Computed properties of TaMo3S4Se4 (Pm)

The starting structure is that of MoSe2 (R3m), with 1/4 of the Mo replaced by Ta and 1/2 of the Se replaced by S in one ordered arrangement.

Structure relaxed by r2SCAN+D3(BJ) in our DFT code. Also run on that structure: the hybrid HSE06+D3(BJ) (our DFT code). Relaxed separately: rVV10 (our DFT code).

Computing times, on virtual CPUs of a shared AMD EPYC server
Method | k-points | One run
r2SCAN+D3(BJ) (our DFT code) | 4×9×3 | 2.3 min on 1 CPU
r2SCAN+D3(BJ) (VASP) | 4×9×3 | not given
rVV10 (our DFT code) | 4×9×3 | 87 s on 1 CPU
r2SCAN+SOC (our DFT code) | 4×9×3 | 5.2 min on 2 CPUs
HSE06+D3(BJ) (our DFT code) | 4×9×3 | 3.4 min on 6 CPUs
One run is the wall time to compute the 12-atom cell from scratch, at fixed geometry with those k-points, plus any analysis of its bands, orbitals and charges, which differs between methods.

The formation energy's elemental references include the S8 molecule. HSE06+D3(BJ) tends to make a metal's bands too wide and its moments too large, so a GGA is often nearer to measurement. The density of states is a broadened average over interpolated bands, and can be 20% or more from the value at the Fermi level itself. The k-mesh alone can make changes of about 3% in the density of states, so its trend here is hardly resolved.

The crystal is monoclinic (Pm). Its primitive cell in fractional coordinates:
a, b, c = 7.332, 3.285, 9.835 Å; α, β, γ = 90°, 98.55°, 90°
S 0.5041 0 0.7469
S 0.5672 0.5 0.3382
S 0.004 0 0.2459
S 0.7595 0.5 0.0022
Se 0.8334 0 0.5732
Se 0.2291 0.5 0.5055
Se 0.3492 0 0.0823
Se 0.1012 0.5 0.8304
Mo 0.3268 0 0.3347
Mo 0.088 0.5 0.0874
Mo 0.573 0.5 0.5817
Ta 0.8339 0 0.8369

Property | r2SCAN+D3(BJ) | HSE06+D3(BJ) | rVV10
Formation energy (eV/atom) | −0.953 | n/a | −0.818
Volume per atom (Å³) | 19.52 | n/a | 20.28
Density of states within 0.4 eV of E_F (states/eV per atom) | 0.28 | 0.20 | 0.33

It has no band gap in r2SCAN+D3(BJ), and the states at the Fermi level are mainly Mo d and Ta d. It has none in HSE06+D3(BJ) either.